Relaxed structures: Zr2RuGe2

Films of Zr2RuGe2 with (100) faces were cut to different thicknesses. Each has the bulk's composition, and bare surfaces. Indices refer to the conventional cell of the ordered crystal (P4/mbm). The in-plane lattice was held at the bulk's, and all atoms relaxed.

Zr2RuGe2 (P4/mbm), relaxed in r2SCAN+D3(BJ):
{"group": "P4/mbm", "cell": {"a": 6.448, "c": 4.144}, "sites": [["Ge", "4h", 0.1376, 0.3624, 0.5], ["Ru", "2b", 0, 0, 0.5], ["Zr", "4g", 0.1727, 0.6727, 0]]}

The (100) surface of Zr2RuGe2 (P4/mbm), 6.4 Å film, relaxed in r2SCAN:
10
Lattice="6.4736 0 0 0 4.1683 0 0 0 18.4387" pbc="T T F"
Ge 2.232 2.084 6.437
Zr 4.924 0 6.794
Ru 6.449 2.084 7.655
Zr 1.86 0 8.413
Ge 3.956 2.084 8.394
Zr 5.097 0 10.026
Ge 0.72 2.084 10.045
Ru 3.212 2.084 10.784
Zr 1.687 0 11.645
Ge 5.469 2.084 12.002

The (100) surface of Zr2RuGe2 (P4/mbm), 6.4 Å film, relaxed in PBEsol:
10
Lattice="6.4427 0 0 0 4.1185 0 0 0 18.4387" pbc="T T F"
Ge 2.237 2.059 6.439
Zr 4.882 0 6.804
Ru 6.417 2.059 7.66
Zr 1.858 0 8.438
Ge 3.933 2.059 8.401
Zr 5.08 0 10
Ge 0.712 2.059 10.038
Ru 3.195 2.059 10.779
Zr 1.661 0 11.634
Ge 5.459 2.059 12

The (100) surface of Zr2RuGe2 (P4/mbm), 6.4 Å film, relaxed in r2SCAN+D3(BJ):
10
Lattice="6.4482 0 0 0 4.1437 0 0 0 18.4387" pbc="T T F"
Ge 2.251 2.072 6.433
Zr 4.874 0 6.781
Ru 6.425 2.072 7.648
Zr 1.85 0 8.415
Ge 3.945 2.072 8.402
Zr 5.074 0 10.023
Ge 0.721 2.072 10.037
Ru 3.201 2.072 10.79
Zr 1.649 0 11.658
Ge 5.475 2.072 12.006

The (100) surface of Zr2RuGe2 (P4/mbm), 9.7 Å film, relaxed in r2SCAN:
15
Lattice="6.4736 0 0 0 4.1683 0 0 0 21.6599" pbc="T T F"
Ge 2.159 2.084 6.411
Zr 4.923 0 6.734
Ru 6.401 2.084 7.626
Zr 1.916 0 8.385
Ge 3.931 2.084 8.367
Zr 5.118 0 9.859
Ge 0.871 2.084 9.915
Ru 3.237 2.084 10.83
Ge 5.602 2.084 11.745
Zr 1.355 0 11.8
Zr 4.558 0 13.275
Ge 2.543 2.084 13.293
Ru 0.072 2.084 14.034
Zr 1.55 0 14.926
Ge 4.314 2.084 15.249

The (100) surface of Zr2RuGe2 (P4/mbm), 9.7 Å film, relaxed in PBEsol:
15
Lattice="6.4427 0 0 0 4.1185 0 0 0 21.6599" pbc="T T F"
Ge 2.175 2.059 6.437
Zr 4.873 0 6.754
Ru 6.37 2.059 7.638
Zr 1.929 0 8.424
Ge 3.916 2.059 8.394
Zr 5.123 0 9.851
Ge 0.871 2.059 9.921
Ru 3.221 2.059 10.83
Ge 5.572 2.059 11.739
Zr 1.32 0 11.809
Zr 4.514 0 13.235
Ge 2.526 2.059 13.266
Ru 0.072 2.059 14.022
Zr 1.57 0 14.906
Ge 4.268 2.059 15.223

The (100) surface of Zr2RuGe2 (P4/mbm), 9.7 Å film, relaxed in r2SCAN+D3(BJ):
15
Lattice="6.4482 0 0 0 4.1437 0 0 0 21.6599" pbc="T T F"
Ge 2.176 2.072 6.413
Zr 4.878 0 6.726
Ru 6.379 2.072 7.625
Zr 1.909 0 8.394
Ge 3.918 2.072 8.377
Zr 5.107 0 9.856
Ge 0.866 2.072 9.918
Ru 3.224 2.072 10.83
Ge 5.582 2.072 11.742
Zr 1.341 0 11.803
Zr 4.54 0 13.265
Ge 2.53 2.072 13.283
Ru 0.07 2.072 14.035
Zr 1.57 0 14.934
Ge 4.273 2.072 15.247

The (100) surface of Zr2RuGe2 (P4/mbm), 12.9 Å film, relaxed in r2SCAN:
20
Lattice="6.4736 0 0 0 4.1683 0 0 0 24.8811" pbc="T T F"
Ge 2.175 2.084 6.377
Zr 4.942 0 6.691
Ru 6.419 2.084 7.6
Ge 3.945 2.084 8.334
Zr 1.933 0 8.355
Zr 5.127 0 9.807
Ge 0.923 2.084 9.896
Ru 3.287 2.084 10.795
Ge 5.646 2.084 11.734
Zr 1.209 0 11.836
Zr 4.445 0 13.045
Ge 2.41 2.084 13.147
Ru 0.05 2.084 14.086
Ge 4.16 2.084 14.985
Zr 1.89 0 15.074
Zr 5.169 0 16.527
Ge 0.708 2.084 16.548
Ru 3.183 2.084 17.281
Zr 1.705 0 18.19
Ge 5.412 2.084 18.504

The (100) surface of Zr2RuGe2 (P4/mbm), 12.9 Å film, relaxed in PBEsol:
20
Lattice="6.4427 0 0 0 4.1185 0 0 0 24.8811" pbc="T T F"
Ge 2.192 2.059 6.42
Zr 4.875 0 6.722
Ru 6.382 2.059 7.625
Zr 1.948 0 8.414
Ge 3.928 2.059 8.375
Zr 5.143 0 9.801
Ge 0.916 2.059 9.913
Ru 3.261 2.059 10.809
Ge 5.606 2.059 11.734
Zr 1.183 0 11.854
Zr 4.404 0 13.027
Ge 2.385 2.059 13.147
Ru 0.04 2.059 14.072
Ge 4.138 2.059 14.968
Zr 1.922 0 15.08
Zr 5.169 0 16.467
Ge 0.707 2.059 16.506
Ru 3.16 2.059 17.257
Zr 1.654 0 18.159
Ge 5.414 2.059 18.461

The (100) surface of Zr2RuGe2 (P4/mbm), 12.9 Å film, relaxed in r2SCAN+D3(BJ):
20
Lattice="6.4482 0 0 0 4.1437 0 0 0 24.8811" pbc="T T F"
Ge 2.192 2.072 6.389
Zr 4.892 0 6.691
Ru 6.395 2.072 7.607
Zr 1.927 0 8.375
Ge 3.932 2.072 8.351
Zr 5.119 0 9.809
Ge 0.916 2.072 9.905
Ru 3.271 2.072 10.801
Ge 5.623 2.072 11.734
Zr 1.2 0 11.842
Zr 4.424 0 13.039
Ge 2.399 2.072 13.147
Ru 0.046 2.072 14.08
Ge 4.14 2.072 14.976
Zr 1.895 0 15.072
Zr 5.151 0 16.506
Ge 0.707 2.072 16.53
Ru 3.17 2.072 17.274
Zr 1.668 0 18.19
Ge 5.416 2.072 18.492

The (100) surface of Zr2RuGe2 (P4/mbm), 16.1 Å film, relaxed in r2SCAN:
25
Lattice="6.4736 0 0 0 4.1683 0 0 0 28.1023" pbc="T T F"
Ge 2.162 2.084 6.359
Zr 4.91 0 6.667
Ru 6.397 2.084 7.578
Zr 1.912 0 8.336
Ge 3.924 2.084 8.318
Zr 5.124 0 9.772
Ge 0.913 2.084 9.875
Ru 3.267 2.084 10.784
Ge 5.626 2.084 11.702
Zr 1.18 0 11.825
Zr 4.42 0 12.991
Ge 2.357 2.084 13.132
Ru 0 2.084 14.051
Ge 4.116 2.084 14.97
Zr 2.053 0 15.111
Zr 5.293 0 16.277
Ge 0.848 2.084 16.401
Ru 3.207 2.084 17.318
Ge 5.561 2.084 18.227
Zr 1.35 0 18.33
Zr 4.562 0 19.767
Ge 2.55 2.084 19.784
Ru 0.077 2.084 20.525
Zr 1.564 0 21.435
Ge 4.311 2.084 21.744

The (100) surface of Zr2RuGe2 (P4/mbm), 16.1 Å film, relaxed in PBEsol:
25
Lattice="6.4427 0 0 0 4.1185 0 0 0 28.1023" pbc="T T F"
Ge 2.178 2.059 6.411
Zr 4.856 0 6.711
Ru 6.364 2.059 7.616
Zr 1.929 0 8.401
Ge 3.91 2.059 8.37
Zr 5.137 0 9.782
Ge 0.91 2.059 9.903
Ru 3.246 2.059 10.81
Ge 5.593 2.059 11.715
Zr 1.162 0 11.851
Zr 4.381 0 12.983
Ge 2.341 2.059 13.143
Ru 0 2.059 14.051
Ge 4.102 2.059 14.959
Zr 2.062 0 15.119
Zr 5.281 0 16.251
Ge 0.85 2.059 16.387
Ru 3.196 2.059 17.293
Ge 5.532 2.059 18.199
Zr 1.306 0 18.32
Zr 4.514 0 19.701
Ge 2.533 2.059 19.733
Ru 0.079 2.059 20.486
Zr 1.587 0 21.391
Ge 4.264 2.059 21.691

The (100) surface of Zr2RuGe2 (P4/mbm), 16.1 Å film, relaxed in r2SCAN+D3(BJ):
25
Lattice="6.4482 0 0 0 4.1437 0 0 0 28.1023" pbc="T T F"
Ge 2.175 2.072 6.378
Zr 4.867 0 6.677
Ru 6.373 2.072 7.594
Ge 3.911 2.072 8.343
Zr 1.908 0 8.362
Zr 5.114 0 9.783
Ge 0.907 2.072 9.892
Ru 3.252 2.072 10.797
Ge 5.604 2.072 11.709
Zr 1.173 0 11.839
Zr 4.399 0 12.991
Ge 2.349 2.072 13.138
Ru 0 2.072 14.051
Ge 4.099 2.072 14.964
Zr 2.049 0 15.111
Zr 5.275 0 16.263
Ge 0.844 2.072 16.393
Ru 3.196 2.072 17.305
Ge 5.541 2.072 18.21
Zr 1.334 0 18.319
Zr 4.54 0 19.74
Ge 2.537 2.072 19.76
Ru 0.075 2.072 20.509
Zr 1.582 0 21.425
Ge 4.273 2.072 21.724
